Relaxed structures: Pd2AgSn2

In Pd2AgSn2, every Ag atom was replaced by Cu or Au. Each began in the structure of Pd2AgSn2, and the atoms and the lattice relaxed within its symmetry.

Pd2AgSn2 (P-3m1), relaxed in BEEF-vdW (VASP):
{"group": "P-3m1", "cell": {"a": 4.663, "c": 5.563}, "sites": [["Ag", "1a", 0, 0, 0], ["Pd", "2d", "1/3", "2/3", 0.1755], ["Sn", "2d", "1/3", "2/3", 0.6739]]}

Pd2AgSn2 (P-3m1), relaxed in r2SCAN+SOC (our DFT code):
{"group": "P-3m1", "cell": {"a": 4.553, "c": 5.47}, "sites": [["Ag", "1a", 0, 0, 0], ["Pd", "2d", "1/3", "2/3", 0.1773], ["Sn", "2d", "1/3", "2/3", 0.6728]]}

Pd2AgSn2 (P-3m1), relaxed in HISS+SOC (our DFT code):
{"group": "P-3m1", "cell": {"a": 4.611, "c": 5.318}, "sites": [["Ag", "1a", 0, 0, 0], ["Pd", "2d", "1/3", "2/3", 0.1718], ["Sn", "2d", "1/3", "2/3", 0.6698]]}

Pd2AgSn2 (P-3m1), relaxed in WC (SIESTA):
{"group": "P-3m1", "cell": {"a": 4.55, "c": 5.483}, "sites": [["Ag", "1a", 0, 0, 0], ["Pd", "2d", "1/3", "2/3", 0.1717], ["Sn", "2d", "1/3", "2/3", 0.6715]]}

Pd2CuSn2 (P-3m1), relaxed in PBEsol (our DFT code):
{"group": "P-3m1", "cell": {"a": 4.379, "c": 5.453}, "sites": [["Cu", "1a", 0, 0, 0], ["Pd", "2d", "1/3", "2/3", 0.1614], ["Sn", "2d", "1/3", "2/3", 0.6684]]}

Pd2CuSn2 (P-3m1), relaxed in AM05 (VASP):
{"group": "P-3m1", "cell": {"a": 4.378, "c": 5.445}, "sites": [["Cu", "1a", 0, 0, 0], ["Pd", "2d", "1/3", "2/3", 0.1611], ["Sn", "2d", "1/3", "2/3", 0.6681]]}

Pd2CuSn2 (P-3m1), relaxed in BEEF-vdW (VASP):
{"group": "P-3m1", "cell": {"a": 4.499, "c": 5.592}, "sites": [["Cu", "1a", 0, 0, 0], ["Pd", "2d", "1/3", "2/3", 0.1619], ["Sn", "2d", "1/3", "2/3", 0.6691]]}

Pd2CuSn2 (P-3m1), relaxed in r2SCAN+SOC (our DFT code):
{"group": "P-3m1", "cell": {"a": 4.405, "c": 5.469}, "sites": [["Cu", "1a", 0, 0, 0], ["Pd", "2d", "1/3", "2/3", 0.1642], ["Sn", "2d", "1/3", "2/3", 0.6693]]}

Pd2CuSn2 (P-3m1), relaxed in HSE06 (our DFT code):
{"group": "P-3m1", "cell": {"a": 4.418, "c": 5.462}, "sites": [["Cu", "1a", 0, 0, 0], ["Pd", "2d", "1/3", "2/3", 0.1641], ["Sn", "2d", "1/3", "2/3", 0.6681]]}

Pd2CuSn2 (P-3m1), relaxed in HISS+SOC (our DFT code):
{"group": "P-3m1", "cell": {"a": 4.407, "c": 5.427}, "sites": [["Cu", "1a", 0, 0, 0], ["Pd", "2d", "1/3", "2/3", 0.1646], ["Sn", "2d", "1/3", "2/3", 0.6676]]}

Pd2CuSn2 (P-3m1), relaxed in WC (SIESTA):
{"group": "P-3m1", "cell": {"a": 4.396, "c": 5.511}, "sites": [["Cu", "1a", 0, 0, 0], ["Pd", "2d", "1/3", "2/3", 0.158], ["Sn", "2d", "1/3", "2/3", 0.6671]]}

Pd2AuSn2 (P-3m1), relaxed in r2SCAN (our DFT code):
{"group": "P-3m1", "cell": {"a": 4.55, "c": 5.51}, "sites": [["Au", "1a", 0, 0, 0], ["Pd", "2d", "1/3", "2/3", 0.1806], ["Sn", "2d", "1/3", "2/3", 0.6753]]}

Pd2AuSn2 (P-3m1), relaxed in PBEsol (our DFT code):
{"group": "P-3m1", "cell": {"a": 4.518, "c": 5.481}, "sites": [["Au", "1a", 0, 0, 0], ["Pd", "2d", "1/3", "2/3", 0.1789], ["Sn", "2d", "1/3", "2/3", 0.6758]]}

Pd2AuSn2 (P-3m1), relaxed in AM05 (VASP):
{"group": "P-3m1", "cell": {"a": 4.515, "c": 5.472}, "sites": [["Au", "1a", 0, 0, 0], ["Pd", "2d", "1/3", "2/3", 0.1773], ["Sn", "2d", "1/3", "2/3", 0.6751]]}

Pd2AuSn2 (P-3m1), relaxed in BEEF-vdW (VASP):
{"group": "P-3m1", "cell": {"a": 4.656, "c": 5.599}, "sites": [["Au", "1a", 0, 0, 0], ["Pd", "2d", "1/3", "2/3", 0.1791], ["Sn", "2d", "1/3", "2/3", 0.677]]}

Pd2AuSn2 (P-3m1), relaxed in r2SCAN+SOC (our DFT code):
{"group": "P-3m1", "cell": {"a": 4.544, "c": 5.51}, "sites": [["Au", "1a", 0, 0, 0], ["Pd", "2d", "1/3", "2/3", 0.1805], ["Sn", "2d", "1/3", "2/3", 0.6757]]}

Pd2AuSn2 (P-3m1), relaxed in HSE06 (our DFT code):
{"group": "P-3m1", "cell": {"a": 4.555, "c": 5.485}, "sites": [["Au", "1a", 0, 0, 0], ["Pd", "2d", "1/3", "2/3", 0.1825], ["Sn", "2d", "1/3", "2/3", 0.6778]]}

Pd2AuSn2 (P-3m1), relaxed in HISS+SOC (our DFT code):
{"group": "P-3m1", "cell": {"a": 4.535, "c": 5.452}, "sites": [["Au", "1a", 0, 0, 0], ["Pd", "2d", "1/3", "2/3", 0.1841], ["Sn", "2d", "1/3", "2/3", 0.6789]]}

Pd2AuSn2 (P-3m1), relaxed in WC (SIESTA):
{"group": "P-3m1", "cell": {"a": 4.545, "c": 5.515}, "sites": [["Au", "1a", 0, 0, 0], ["Pd", "2d", "1/3", "2/3", 0.1751], ["Sn", "2d", "1/3", "2/3", 0.6738]]}

Pd2CuSn2 (P-3m1), held on the lattice of Pd2AgSn2, relaxed in r2SCAN (our DFT code):
{"group": "P-3m1", "cell": {"a": 4.556, "c": 5.47}, "sites": [["Cu", "1a", 0, 0, 0], ["Pd", "2d", "1/3", "2/3", 0.1651], ["Sn", "2d", "1/3", "2/3", 0.6726]]}

Pd2CuSn2 (P-3m1), held on the lattice of Pd2AgSn2, relaxed in PBEsol (our DFT code):
{"group": "P-3m1", "cell": {"a": 4.523, "c": 5.438}, "sites": [["Cu", "1a", 0, 0, 0], ["Pd", "2d", "1/3", "2/3", 0.163], ["Sn", "2d", "1/3", "2/3", 0.6719]]}

Pd2CuSn2 (P-3m1), held on the lattice of Pd2AgSn2, relaxed in AM05 (VASP):
{"group": "P-3m1", "cell": {"a": 4.521, "c": 5.431}, "sites": [["Cu", "1a", 0, 0, 0], ["Pd", "2d", "1/3", "2/3", 0.1625], ["Sn", "2d", "1/3", "2/3", 0.6713]]}

Pd2CuSn2 (P-3m1), held on the lattice of Pd2AgSn2, relaxed in BEEF-vdW (VASP):
{"group": "P-3m1", "cell": {"a": 4.663, "c": 5.563}, "sites": [["Cu", "1a", 0, 0, 0], ["Pd", "2d", "1/3", "2/3", 0.1648], ["Sn", "2d", "1/3", "2/3", 0.6735]]}

Pd2CuSn2 (P-3m1), held on the lattice of Pd2AgSn2, relaxed in r2SCAN+SOC (our DFT code):
{"group": "P-3m1", "cell": {"a": 4.553, "c": 5.47}, "sites": [["Cu", "1a", 0, 0, 0], ["Pd", "2d", "1/3", "2/3", 0.165], ["Sn", "2d", "1/3", "2/3", 0.6724]]}

Pd2CuSn2 (P-3m1), held on the lattice of Pd2AgSn2, relaxed in HSE06 (our DFT code):
{"group": "P-3m1", "cell": {"a": 4.62, "c": 5.345}, "sites": [["Cu", "1a", 0, 0, 0], ["Pd", "2d", "1/3", "2/3", 0.1645], ["Sn", "2d", "1/3", "2/3", 0.6701]]}

Pd2CuSn2 (P-3m1), held on the lattice of Pd2AgSn2, relaxed in HISS+SOC (our DFT code):
{"group": "P-3m1", "cell": {"a": 4.611, "c": 5.317}, "sites": [["Cu", "1a", 0, 0, 0], ["Pd", "2d", "1/3", "2/3", 0.1637], ["Sn", "2d", "1/3", "2/3", 0.6688]]}

Pd2CuSn2 (P-3m1), held on the lattice of Pd2AgSn2, relaxed in WC (SIESTA):
{"group": "P-3m1", "cell": {"a": 4.549, "c": 5.484}, "sites": [["Cu", "1a", 0, 0, 0], ["Pd", "2d", "1/3", "2/3", 0.1606], ["Sn", "2d", "1/3", "2/3", 0.671]]}
